Relaxed structures: AlGaP2

Biaxial strain was applied to AlGaP2 in the (001) plane. Positive strain is tensile. The atoms and the rest of the lattice relaxed, so that the only stress is the imposed one.

AlGaP2 (P-4m2), relaxed in PBEsol (VASP):
{"group": "P-4m2", "cell": {"a": 3.859, "c": 16.34}, "sites": [["Al", "1d", 0, 0, 0.5], ["Al", "2f", 0.5, 0.5, 0.3324], ["Ga", "1b", 0.5, 0.5, 0], ["Ga", "2e", 0, 0, 0.1657], ["P", "2g", 0, 0.5, 0.0828], ["P", "2g", 0, 0.5, 0.4161], ["P", "2g", 0, 0.5, 0.7512]]}

AlGaP2 (P-4m2), -1% biaxial strain in the (001) plane, relaxed in PBEsol (VASP):
{"group": "P-4m2", "cell": {"a": 3.821, "c": 16.496}, "sites": [["Al", "1d", 0, 0, 0.5], ["Al", "2f", 0.5, 0.5, 0.3322], ["Ga", "1b", 0.5, 0.5, 0], ["Ga", "2e", 0, 0, 0.1656], ["P", "2g", 0, 0.5, 0.0828], ["P", "2g", 0, 0.5, 0.4161], ["P", "2g", 0, 0.5, 0.7514]]}

AlGaP2 (P-4m2), -2% biaxial strain in the (001) plane, relaxed in PBEsol (VASP):
{"group": "P-4m2", "cell": {"a": 3.782, "c": 16.65}, "sites": [["Al", "1d", 0, 0, 0.5], ["Al", "2f", 0.5, 0.5, 0.3321], ["Ga", "1b", 0.5, 0.5, 0], ["Ga", "2e", 0, 0, 0.1654], ["P", "2g", 0, 0.5, 0.0827], ["P", "2g", 0, 0.5, 0.4161], ["P", "2g", 0, 0.5, 0.7516]]}

AlGaP2 (P-4m2), -3% biaxial strain in the (001) plane, relaxed in PBEsol (VASP):
{"group": "P-4m2", "cell": {"a": 3.744, "c": 16.801}, "sites": [["Al", "1d", 0, 0, 0.5], ["Al", "2f", 0.5, 0.5, 0.332], ["Ga", "1b", 0.5, 0.5, 0], ["Ga", "2e", 0, 0, 0.1653], ["P", "2g", 0, 0.5, 0.0827], ["P", "2g", 0, 0.5, 0.416], ["P", "2g", 0, 0.5, 0.7517]]}

AlGaP2 (P-4m2), -3% biaxial strain in the (001) plane, other dimensions held, relaxed in PBEsol (VASP):
{"group": "P-4m2", "cell": {"a": 3.744, "c": 16.34}, "sites": [["Al", "1d", 0, 0, 0.5], ["Al", "2f", 0.5, 0.5, 0.3321], ["Ga", "1b", 0.5, 0.5, 0], ["Ga", "2e", 0, 0, 0.1654], ["P", "2g", 0, 0.5, 0.0827], ["P", "2g", 0, 0.5, 0.416], ["P", "2g", 0, 0.5, 0.7516]]}
